Relaxed structures: In3AlSb3As

In In3AlSb3As, a fraction x of the In atoms was replaced by Ga. Every composition used one cell of 8 atoms with 3 of these sites, and the atoms and the lattice relaxed.

In3AlSb3As (Cm), relaxed in r2SCAN-L (VASP):
{"group": "Cm", "cell": {"a": 8.975, "b": 8.993, "c": 7.744, "beta": 125.12}, "sites": [["Al", "2a", 0.0076, 0, 0.9883], ["As", "2a", 0.1192, 0, 0.7603], ["In", "2a", 0.4864, 0, 0.9947], ["In", "4b", 0.0026, 0.2384, 0.5086], ["Sb", "2a", 0.1415, 0.5, 0.759], ["Sb", "4b", 0.1201, 0.2373, 0.2403]]}

In3AlSb3As (Cm), relaxed in HISS (our DFT code):
{"group": "Cm", "cell": {"a": 8.893, "b": 8.918, "c": 7.685, "beta": 125.1}, "sites": [["Al", "2a", 0.0075, 0, 0.989], ["As", "2a", 0.1194, 0, 0.7584], ["In", "2a", 0.4856, 0, 0.9943], ["In", "4b", 0.0032, 0.2388, 0.5087], ["Sb", "2a", 0.1393, 0.5, 0.7581], ["Sb", "4b", 0.1209, 0.239, 0.2414]]}

In2GaAlSb3As (P1), relaxed in PBEsol (our DFT code):
8
Lattice="4.3972 4.3937 0.0091 4.398 -4.3945 -0.0079 -4.4242 -0.0115 -6.182" pbc="T T T"
Sb -0.121 -2.309 -4.637
Sb 0.086 2.286 -4.627
In 2.176 -2.104 -3.048
Ga 2.177 2.087 -3.028
As 2.106 0.095 -1.55
Sb 6.679 -0.11 -1.541
Al 0.117 0.008 -0.074
In 4.291 0.009 -0.037

In2GaAlSb3As (P1), relaxed in r2SCAN-L (VASP):
8
Lattice="4.4196 4.4194 0.0131 4.4257 -4.4254 -0.007 -4.4528 -0.0111 -6.2129" pbc="T T T"
Sb -0.12 -2.333 -4.664
Sb 0.089 2.305 -4.651
In 2.191 -2.115 -3.061
Ga 2.192 2.096 -3.039
Sb 6.725 -0.116 -1.546
As 2.1 0.097 -1.547
Al 0.107 0.006 -0.071
In 4.315 0.006 -0.038

In2GaAlSb3As (P1), relaxed in HISS (our DFT code):
8
Lattice="4.3841 4.3846 0.009 4.3854 -4.3859 -0.0086 -4.4106 -0.0117 -6.17" pbc="T T T"
Sb -0.117 -2.301 -4.628
Sb 0.083 2.275 -4.618
In 2.171 -2.099 -3.042
Ga 2.171 2.084 -3.023
Sb 6.658 -0.106 -1.542
As 2.1 0.093 -1.547
Al 0.114 0.006 -0.069
In 4.28 0.007 -0.039

InGa2AlSb3As (P1), relaxed in PBEsol (our DFT code):
8
Lattice="4.3217 4.3257 -0.017 4.3229 -4.3269 0.0004 -4.3358 0.0129 -6.0764" pbc="T T T"
Sb 0.089 -2.147 -4.611
Sb -0.111 2.173 -4.619
Ga 2.153 -2.053 -2.985
In 2.152 2.065 -3
As 2.169 -0.096 -1.474
Sb 6.467 0.105 -1.482
Al 0.116 -0.006 -0.066
Ga 4.214 -0.007 -0.051

InGa2AlSb3As (P1), relaxed in r2SCAN (our DFT code):
8
Lattice="4.336 4.3421 -0.0175 4.3367 -4.3429 0.0012 -4.3502 0.0136 -6.1015" pbc="T T T"
Sb 0.089 -2.155 -4.631
Sb -0.112 2.184 -4.64
Ga 2.16 -2.06 -2.997
In 2.159 2.072 -3.012
As 2.172 -0.098 -1.477
Sb 6.491 0.106 -1.489
Al 0.117 -0.006 -0.065
Ga 4.228 -0.006 -0.052

InGa2AlSb3As (P1), relaxed in HISS (our DFT code):
8
Lattice="4.3081 4.3165 -0.0173 4.3088 -4.3172 0.0005 -4.3217 0.0129 -6.0678" pbc="T T T"
Sb 0.085 -2.14 -4.603
Sb -0.107 2.168 -4.611
Ga 2.146 -2.049 -2.981
In 2.146 2.061 -2.996
As 2.16 -0.093 -1.474
Sb 6.448 0.102 -1.484
Al 0.114 -0.006 -0.062
Ga 4.202 -0.006 -0.052

Ga3AlSb3As (Cm), relaxed in HSE06 (our DFT code):
{"group": "Cm", "cell": {"a": 8.531, "b": 8.533, "c": 7.381, "beta": 125.29}, "sites": [["Al", "2a", 0.0082, 0, 0.9895], ["As", "2a", 0.1255, 0, 0.7496], ["Ga", "2a", 0.4836, 0, 0.9925], ["Ga", "4b", 0.0041, 0.2378, 0.5087], ["Sb", "2a", 0.1243, 0.5, 0.7505], ["Sb", "4b", 0.1251, 0.2501, 0.2503]]}

Ga3AlSb3As (Cm), relaxed in PBEsol (our DFT code):
{"group": "Cm", "cell": {"a": 8.502, "b": 8.497, "c": 7.352, "beta": 125.31}, "sites": [["Al", "2a", 0.0084, 0, 0.989], ["As", "2a", 0.1259, 0, 0.7492], ["Ga", "2a", 0.4832, 0, 0.9924], ["Ga", "4b", 0.0042, 0.2377, 0.5087], ["Sb", "2a", 0.1236, 0.5, 0.7505], ["Sb", "4b", 0.1252, 0.2505, 0.2507]]}

Ga3AlSb3As (Cm), relaxed in r2SCAN (our DFT code):
{"group": "Cm", "cell": {"a": 8.526, "b": 8.523, "c": 7.374, "beta": 125.3}, "sites": [["Al", "2a", 0.4915, 0.5, 0.0108], ["As", "2a", 0.3743, 0.5, 0.2505], ["Ga", "2a", 0.0167, 0.5, 0.0076], ["Ga", "4b", 0.4958, 0.2624, 0.4913], ["Sb", "2a", 0.3761, 0, 0.2496], ["Sb", "4b", 0.3748, 0.2497, 0.7494]]}

Ga3AlSb3As (Cm), relaxed in r2SCAN-L (VASP):
{"group": "Cm", "cell": {"a": 8.529, "b": 8.531, "c": 7.372, "beta": 125.25}, "sites": [["Al", "2a", 0.0063, 0, 0.9873], ["As", "2a", 0.1253, 0, 0.7499], ["Ga", "2a", 0.4839, 0, 0.9949], ["Ga", "4b", 0.0048, 0.2381, 0.5086], ["Sb", "2a", 0.1235, 0.5, 0.7508], ["Sb", "4b", 0.1257, 0.2492, 0.25]]}

Ga3AlSb3As (Cm), relaxed in HISS (our DFT code):
{"group": "Cm", "cell": {"a": 8.477, "b": 8.478, "c": 7.336, "beta": 125.29}, "sites": [["Al", "2a", 0.0083, 0, 0.9895], ["As", "2a", 0.1258, 0, 0.7492], ["Ga", "2a", 0.4835, 0, 0.9924], ["Ga", "4b", 0.0042, 0.2378, 0.5087], ["Sb", "2a", 0.1236, 0.5, 0.7501], ["Sb", "4b", 0.1253, 0.2506, 0.2507]]}
